Relaxed structures: Li3Cl2I

Films of Li3Cl2I were cut with (100) or (110) faces. Each has the bulk's composition, and bare surfaces. Indices refer to the conventional cell of the ordered crystal (I4/mmm). The in-plane lattice was held at the bulk's, and all atoms relaxed.

The (100) surface of Li3Cl2I (I4/mmm), 11.6 Å film, relaxed in PBEsol (GPAW):
36
Lattice="3.8826 0 0 0 15.962 0 0 0 22.7067" pbc="T T F"
I 1.941 0 5.977
Cl 1.941 5.369 6.569
Cl 1.941 10.593 6.569
Li 1.941 7.981 6.697
Li 1.941 2.831 6.917
Li 1.941 13.132 6.917
Li 0 0 7.927
Li 0 5.18 8.025
Li 0 10.782 8.025
Cl 0 2.777 8.295
Cl 0 13.185 8.295
I 0 7.981 8.572
I 1.941 0 10.089
Cl 1.941 5.275 10.502
Cl 1.941 10.687 10.502
Li 1.941 7.981 10.634
Li 1.941 2.847 10.692
Li 1.941 13.115 10.692
Li 0 5.134 12.014
Li 0 10.828 12.014
Li 0 0 12.073
Cl 0 2.706 12.205
Cl 0 13.256 12.205
I 0 7.981 12.618
I 1.941 0 14.135
Cl 1.941 5.204 14.411
Cl 1.941 10.758 14.411
Li 1.941 2.801 14.682
Li 1.941 13.161 14.682
Li 1.941 7.981 14.78
Li 0 5.15 15.79
Li 0 10.812 15.79
Li 0 0 16.01
Cl 0 2.612 16.138
Cl 0 13.35 16.138
I 0 7.981 16.73

The (110) surface of Li3Cl2I (I4/mmm), 13.7 Å film, relaxed in PBEsol (GPAW):
30
Lattice="8.44 0.0001 0 -1.7861 5.1922 0 0 0 23.9818" pbc="T T F"
I 0 0 6.056
Li -0.893 2.596 6.487
Cl 4.951 1.703 6.772
Cl 1.703 3.489 6.772
Li 2.694 0.927 6.919
Li 3.96 4.266 6.919
Li 0 0 9.08
I -0.893 2.596 9.218
Li 4.852 1.669 9.295
Li 1.802 3.523 9.295
Cl 2.541 0.874 9.35
Cl 4.113 4.318 9.35
I 0 0 11.991
Li 2.685 0.924 11.991
Cl 4.965 1.708 11.991
Li -0.893 2.596 11.991
Cl 1.689 3.484 11.991
Li 3.968 4.268 11.991
Cl 2.541 0.874 14.632
Cl 4.113 4.318 14.632
Li 4.852 1.669 14.686
Li 1.802 3.523 14.686
I -0.893 2.596 14.764
Li 0 0 14.902
Li 2.694 0.927 17.063
Li 3.96 4.266 17.063
Cl 4.951 1.703 17.209
Cl 1.703 3.489 17.209
Li -0.893 2.596 17.495
I 0 0 17.925
